Ca4CSeI2 (C2/m)

Ca4CSeI2 was derived from Ca4CTeI2 (C2/m; itself made from Ca2PI by substitution) by replacing Te by Se.

GPAW relaxed the cell in PBE, with GPAW's PBE PAW data sets, plane waves to 500 eV, Gaussian smearing of 0.02 eV. That geometry also served for the hybrid HSE06@PBE (GPAW) and r2SCAN (VASP). A copy was also relaxed with the machine-learned potential MACE-MPA-0.

Computing times, on virtual CPUs of a shared server
Method | k-points | One run
PBE (GPAW) | 6×6×3 | 5.7 min on 2 CPUs
r2SCAN (VASP) | 6×6×3 | not given
HSE06@PBE (GPAW) | 4×4×2 | 6.1 min on 2 CPUs
MACE-MPA-0 | n/a | under 1 s on 1 CPU
One run is the wall time to compute the 8-atom cell from scratch, at fixed geometry with those k-points, plus any analysis of its bands, orbitals and charges, which differs between methods.

Spin-orbit coupling is left out of the properties listed below, though the crystal holds I. The formation energy's elemental references include diamond-cubic C and the I2 molecule.

Monoclinic, C2/m (No. 12), with a = 15.051 Å, b = 4.100 Å, c = 7.388 Å, β = 100.1°
C 2d (0, 1/2, 1/2)
Ca 4i (0.0889, 0, 0.398), 4i (0.4084, 0, 0.185)
Se 2a (0, 0, 0)
I 4i (0.7445, 0, 0.244)

At 0 K, PBE finds no imaginary vibration at the zone centre.

Property | Method and value
Band gap (eV) | PBE gives 0.91, HSE06@PBE gives 1.79, r2SCAN gives 1.14
Formation energy (eV/atom) | PBE gives −1.156, MACE-MPA-0 gives −1.165
Volume per atom (Å³) | PBE gives 28.05, MACE-MPA-0 gives 27.87
Bulk modulus (GPa) | PBE gives 33, MACE-MPA-0 gives 35
Harmonic-mean electron mass (m_e) | PBE gives 0.526, r2SCAN gives 0.524
Harmonic-mean hole mass (m_e) | r2SCAN gives 2.07
Shear modulus (GPa) | PBE gives 22, MACE-MPA-0 gives 23

In PBE the gap is indirect; the valence edge is mainly C p and Ca d; the conduction edge is mainly Ca d.